TiCo2CuAl2 (Amm2)

This crystal was derived from TiCo2NiAl2 (Amm2; itself made from CoAl by substitution) by replacing Ni by Cu.

Method
Structure relaxed by r2SCAN in the program VASP. Relaxed separately: PBEsol (VASP) and the machine-learned potential PET-OMat-S.

Computing times, on virtual CPUs of a shared Intel Xeon server
Method | k-points | One run
r2SCAN (VASP) | 12×9×9 | not given
r2SCAN (GPAW) | 12×9×9 | 6.4 min on 8 CPUs
PBEsol (VASP) | 12×9×9 | not given
MS-B86bl (VASP) | 12×9×9 | not given
PET-OMat-S | n/a | under 1 s on 1 CPU
PBEsol+DMFT (w2dynamics) | 12×10×10 | not given
One run is the wall time to compute the 6-atom cell from scratch, at fixed geometry with those k-points, plus any analysis of its bands, orbitals and charges, which differs between methods. DMFT's k-points and times are for primitive cells, which can have fewer atoms, and one run covers its bands and all the iterations of its loop.

The properties listed below are for a state with no moment on Co. The density of states is a broadened average over interpolated bands, and can be 20% or more from the value at the Fermi level itself.

Structure
The crystal is orthorhombic (Amm2). Its primitive cell in POSCAR format:
TiCo2CuAl2
1.0
2.8813 0 0
0 2.0512 6.2446
0 -2.0512 6.2446
Al Ti Co Cu
2 1 2 1
Direct
0 0.0003 0.0003
0 0.3313 0.3313
0 0.6732 0.6732
0.5 0.8304 0.8304
0.5 0.1691 0.1691
0.5 0.4957 0.4957

Properties
Method | Formation energy (eV/atom) | Volume per atom (Å³) | Bulk modulus (GPa) | Density of states at E_F (states/eV per atom)
r2SCAN | −0.395 | 12.30 | n/a | 0.47
PBEsol | −0.456 | 12.21 | n/a | 0.50
PET-OMat-S | −0.429 | 12.67 | 144 | n/a

It has no band gap in r2SCAN. The force field EAM disagrees on the volume per atom, giving 14.07 Å³. RPA@r2SCAN in the program VASP has no result, as it didn't converge within the allowed steps. Dynamical mean-field theory (PBEsol+DMFT in w2dynamics; U = 7.3 eV and J = 0.88 eV on Co d; U = 3.7 eV and J = 0.57 eV on Ti d) describes the paramagnet at 600 K. Such results depend on U and J. The paramagnet is a Fermi liquid. It has a mass enhancement of 1.3 and no large unscreened d moment.

Stability
At 0 K, PET-OMat-S finds no imaginary vibration in a supercell of 12 atoms.